Relaxed structures: AlBN2

In AlBN2, one B atom in 16 was replaced by Si or Zn. All runs used one cell of 64 atoms, in which the atoms and the lattice relaxed.

Si substituting for B in AlBN2 (Pmc21), 1 in 16, spin-polarized, relaxed in r2SCAN:
64
Lattice="5.6875 -5.0153 -4.5703 -5.6875 5.0172 -4.5724 5.6875 5.0153 4.5703" pbc="T T T"
B 1.441 -0.763 -6.874
Al 2.857 1.608 -6.824
Al 0.043 1.626 -6.74
N 2.832 -1.563 -6.428
N 1.452 0.622 -6.157
B 1.46 0.729 -4.596
B 4.266 0.766 -4.58
Al 2.902 -1.641 -4.534
Al 5.629 -1.641 -4.534
Al -2.831 3.404 -4.539
Al -0.013 3.404 -4.539
Al 2.829 3.404 -4.548
Al 5.702 3.404 -4.548
N -0.003 1.548 -4.178
N 5.922 -3.459 -4.054
N 2.838 1.568 -4.141
N 5.694 1.568 -4.141
N 1.447 -0.647 -3.886
N 4.266 -0.58 -3.852
N 4.266 4.345 -3.861
N -4.246 4.356 -3.882
N -1.422 4.37 -3.875
N 1.402 4.356 -3.882
B 1.446 -0.741 -2.314
B 4.266 -0.721 -2.3
B 7.085 -0.741 -2.314
Al 0.03 1.625 -2.31
Al 2.85 1.617 -2.256
Al 5.681 1.617 -2.256
B 4.266 4.24 -2.288
B -1.422 4.258 -2.303
B 1.403 4.252 -2.304
Al -0.013 6.624 -2.254
Al 2.801 6.641 -2.17
N 8.54 -1.552 -1.864
N 0.012 3.452 -1.858
N 2.847 -1.541 -1.845
N 5.685 -1.541 -1.845
N 2.842 3.458 -1.846
N 5.689 3.458 -1.846
N 1.43 0.645 -1.598
N 4.266 0.65 -1.588
N 7.101 0.645 -1.598
N -1.422 5.647 -1.587
N 1.391 5.638 -1.586
N 4.266 5.653 -1.621
B 1.509 0.742 0.008
B 7.022 0.742 0.008
B 4.266 0.762 -0.007
Si 9.953 0.975 0.016
Al 2.823 3.39 0.035
Al 5.708 3.39 0.035
B 1.384 5.744 -0.025
B 4.266 5.753 -0.036
N 2.889 1.534 0.435
N 5.642 1.534 0.435
N 2.847 6.564 0.392
N 8.297 1.556 0.517
N 1.396 4.369 0.684
N 4.266 4.357 0.657
B 4.266 4.244 2.223
Al 2.814 6.64 2.26
N 5.678 3.463 2.706
N 4.266 5.676 2.862

Si substituting for B in AlBN2 (Pmc21), 1 in 16, spin-polarized, relaxed in PBEsol:
64
Lattice="5.675 -5.026 -4.5713 -5.675 5.0277 -4.5732 5.675 5.026 4.5713" pbc="T T T"
B 1.434 -0.765 -6.874
Al 2.849 1.611 -6.825
Al 0.038 1.632 -6.747
N 2.828 -1.559 -6.433
N 1.445 0.616 -6.154
B 1.448 0.735 -4.595
B 4.256 0.772 -4.581
Al 2.821 3.411 -4.55
Al 5.691 3.411 -4.55
Al 2.892 -1.638 -4.531
Al 5.621 -1.638 -4.531
Al -2.824 3.409 -4.539
Al -0.013 3.409 -4.539
N -0.002 1.544 -4.184
N 2.83 1.567 -4.151
N 5.682 1.567 -4.151
N 5.922 -3.467 -4.066
N 1.441 -0.637 -3.88
N -4.236 4.373 -3.877
N -1.419 4.387 -3.869
N 1.398 4.373 -3.877
N 4.256 4.356 -3.852
N 4.256 -0.571 -3.848
B 1.438 -0.745 -2.313
B 4.256 -0.727 -2.298
B 7.074 -0.745 -2.313
Al 0.031 1.631 -2.305
Al 2.845 1.619 -2.258
Al 5.668 1.619 -2.258
Al 8.482 1.631 -2.305
B 4.256 4.244 -2.284
B -1.419 4.264 -2.299
B 1.404 4.261 -2.303
Al -0.011 6.637 -2.254
Al 2.799 6.658 -2.175
N 2.842 -1.538 -1.853
N 5.671 -1.538 -1.853
N 8.52 -1.549 -1.873
N 0.01 3.467 -1.862
N 2.833 3.469 -1.854
N 5.679 3.469 -1.854
N 1.428 0.636 -1.592
N 4.256 0.642 -1.583
N 7.084 0.636 -1.592
N 1.393 5.642 -1.583
N -1.419 5.652 -1.582
N 4.256 5.653 -1.615
B 1.515 0.742 0.004
B 6.998 0.742 0.004
B 4.256 0.762 -0.006
Si 9.931 0.974 0.024
Al 2.816 3.394 0.035
Al 5.696 3.394 0.035
B 1.389 5.761 -0.023
B 4.256 5.765 -0.034
N 2.887 1.53 0.427
N 5.625 1.53 0.427
N 2.84 6.57 0.387
N 8.266 1.559 0.506
N 1.397 4.389 0.691
N 4.256 4.372 0.662
B 4.256 4.251 2.224
N 5.668 3.477 2.698
N 4.256 5.679 2.866

Zn substituting for B in AlBN2 (Pmc21), 1 in 16, relaxed in r2SCAN:
64
Lattice="5.6893 -5.0306 -4.5915 -5.6893 5.0288 -4.5896 5.6893 5.0306 4.5915" pbc="T T T"
B 1.42 -0.763 -6.896
Al 2.848 1.605 -6.858
Al 0.041 1.639 -6.805
N 2.86 -1.569 -6.45
N 1.442 0.618 -6.178
Al 2.802 -1.587 -4.558
B 1.43 0.748 -4.61
B 4.267 0.735 -4.612
Al -2.843 3.423 -4.562
Al -0.002 3.423 -4.562
Al 2.833 3.385 -4.575
Al 5.701 3.385 -4.575
N 2.829 1.54 -4.159
N 5.705 1.54 -4.159
N 0.01 1.569 -4.211
N 6.026 -3.335 -4.053
N 4.267 -0.661 -3.899
N 1.404 -0.61 -3.88
N -4.267 4.384 -3.888
N -1.422 4.374 -3.888
N 1.422 4.384 -3.888
N 4.267 4.139 -3.78
B 1.428 -0.732 -2.309
B 4.267 -0.747 -2.308
B 7.106 -0.732 -2.309
Al 0.019 1.627 -2.324
Al 2.843 1.617 -2.269
Al 5.691 1.617 -2.269
B 4.267 4.209 -2.283
B -1.422 4.266 -2.31
B 1.424 4.267 -2.304
Al -0.004 6.636 -2.266
Al 2.804 6.669 -2.213
N 8.523 -1.564 -1.878
N -0.015 3.462 -1.858
N 2.859 -1.533 -1.845
N 5.675 -1.533 -1.845
N 2.794 3.445 -1.812
N 5.74 3.445 -1.812
N 4.267 0.646 -1.612
N 1.423 0.651 -1.594
N 7.111 0.651 -1.594
N 1.402 5.649 -1.587
N -1.422 5.661 -1.592
N 4.267 5.653 -1.639
B 4.267 5.765 -0.059
B 1.483 0.781 0.009
B 4.267 0.751 -0.012
B 7.051 0.781 0.009
Al 0.042 3.443 0.033
B 1.415 5.779 -0.018
Zn 9.956 0.881 0.057
Al 2.827 3.379 0.058
Al 5.707 3.379 0.058
N 2.921 1.525 0.441
N 5.613 1.525 0.441
N 2.835 6.6 0.381
N 8.197 1.695 0.539
N 4.267 4.362 0.627
N 1.441 4.42 0.712
B 4.267 4.298 2.192
Al 2.826 6.657 2.267
N 5.7 3.466 2.714
N 4.267 5.683 2.739

Zn substituting for B in AlBN2 (Pmc21), 1 in 16, relaxed in PBEsol:
64
Lattice="5.6698 -5.0405 -4.5946 -5.6698 5.0379 -4.5918 5.6698 5.0405 4.5946" pbc="T T T"
B 1.417 -0.768 -6.898
Al 2.837 1.608 -6.864
Al 0.038 1.64 -6.812
N 2.849 -1.565 -6.462
N 1.436 0.609 -6.176
Al 2.794 -1.59 -4.562
B 4.252 0.742 -4.613
B 1.423 0.752 -4.611
Al -2.833 3.425 -4.565
Al -0.002 3.425 -4.565
Al 2.824 3.395 -4.581
Al 5.68 3.395 -4.581
N 2.821 1.54 -4.171
N 5.684 1.54 -4.171
N 0.009 1.564 -4.218
N 6.016 -3.341 -4.061
N 4.252 -0.65 -3.895
N 1.4 -0.601 -3.875
N -4.251 4.4 -3.884
N -1.417 4.389 -3.886
N 1.416 4.4 -3.884
N 4.252 4.161 -3.774
B 4.252 -0.75 -2.309
B 1.425 -0.736 -2.309
B 7.079 -0.736 -2.309
Al 0.021 1.63 -2.322
Al 2.834 1.623 -2.273
Al 5.67 1.623 -2.273
B 4.252 4.214 -2.273
B -1.417 4.273 -2.31
B 1.418 4.273 -2.304
Al -0.002 6.649 -2.269
Al 2.797 6.681 -2.217
N 8.496 -1.561 -1.889
N 2.849 -1.531 -1.855
N 5.655 -1.531 -1.855
N -0.014 3.475 -1.867
N 2.786 3.458 -1.817
N 5.719 3.458 -1.817
N 1.422 0.642 -1.587
N 4.252 0.638 -1.607
N 7.083 0.642 -1.587
N 1.399 5.65 -1.581
N -1.417 5.663 -1.588
N 4.252 5.653 -1.628
B 4.252 5.776 -0.052
B 4.252 0.749 -0.013
B 1.489 0.781 0.008
B 7.015 0.781 0.008
Al 0.041 3.451 0.032
B 1.412 5.792 -0.016
Zn 9.922 0.892 0.059
Al 2.814 3.381 0.061
Al 5.691 3.381 0.061
N 2.912 1.518 0.433
N 5.592 1.518 0.433
N 2.826 6.605 0.376
N 8.159 1.699 0.534
N 4.252 4.375 0.633
N 1.435 4.439 0.72
B 4.252 4.298 2.197
Al 2.814 6.67 2.273
N 5.678 3.48 2.705
N 4.252 5.685 2.748
